Crystal record: YLuSi2 (Amm2)

YLuSi2 was built from YSi (Cmcm) by replacing 50% of the Y by Lu in an ordered pattern.

Method
r2SCAN: meta-GGA DFT (our DFT code), gave the structure
HSE06: hybrid DFT (our DFT code), relaxed for itself
PBEsol: plane-wave DFT (our DFT code), relaxed for itself
PET-OMat-S: machine-learned potential, relaxed for itself

Computing times, on virtual CPUs of a shared AMD EPYC server
Method | k-points | One run
r2SCAN (our DFT code) | 10×10×10 | 80 s on 1 CPU
r2SCAN (GPAW) | 10×10×10 | not given
PBEsol (our DFT code) | 10×10×10 | 42 s on 1 CPU
MS-B86bl (VASP) | 10×10×10 | not given
r2SCAN+D3(BJ) (our DFT code) | 10×10×10 | 50 s on 1 CPU
HSEsol (our DFT code) | 8×8×8 | 54 s on 4 CPUs
HSE06 (our DFT code) | 8×8×8 | 51 s on 4 CPUs
PET-OMat-S | n/a | under 1 s on 1 CPU
One run is the wall time to compute the 4-atom cell from scratch, at fixed geometry with those k-points, plus any analysis of its bands, orbitals and charges, which differs between methods.

HSE06 tends to make a metal's bands too wide and its moments too large, so a GGA is often nearer to measurement. The density of states is a broadened average over interpolated bands, and can be 20% or more from the value at the Fermi level itself.

Structure
Orthorhombic, Amm2 (No. 38), with a = 3.793 Å, b = 4.215 Å, c = 10.405 Å
Si 2a (0, 0, 0.4238), 2b (1/2, 0, 0.5778)
Lu 2a (0, 0, 0.1397)
Y 2b (1/2, 0, 0.8587)

Properties
Property | Method and value
Formation energy (eV/atom) | r2SCAN gives −0.882, HSE06 gives −0.891, PBEsol gives −0.890, PET-OMat-S gives −0.818
Volume per atom (Å³) | r2SCAN gives 20.79, HSE06 gives 20.82, PBEsol gives 20.22, PET-OMat-S gives 20.99
Bulk modulus (GPa) | r2SCAN gives 97, HSE06 gives 97, PBEsol gives 99, PET-OMat-S gives 90
Density of states at E_F (states/eV per atom) | r2SCAN gives 0.45, HSE06 gives 0.40, PBEsol gives 0.49
Shear modulus (GPa) | r2SCAN gives 70, HSE06 gives 73, PBEsol gives 70, PET-OMat-S gives 59
Debye temperature from elasticity (K) | r2SCAN gives 397, HSE06 gives 404, PBEsol gives 393, PET-OMat-S gives 364
Highest phonon at Γ (cm⁻¹) | HSE06 gives 359, PBEsol gives 361, PET-OMat-S gives 341

It has no band gap in r2SCAN, and the states at the Fermi level are mainly Lu d and Y d. It has none in HSEsol or HSE06 either. Local-orbital optB88-vdW in the program CP2K has no result, as it failed a test of convergence.

Stability
At 0 K, PBEsol finds no imaginary vibration at the zone centre.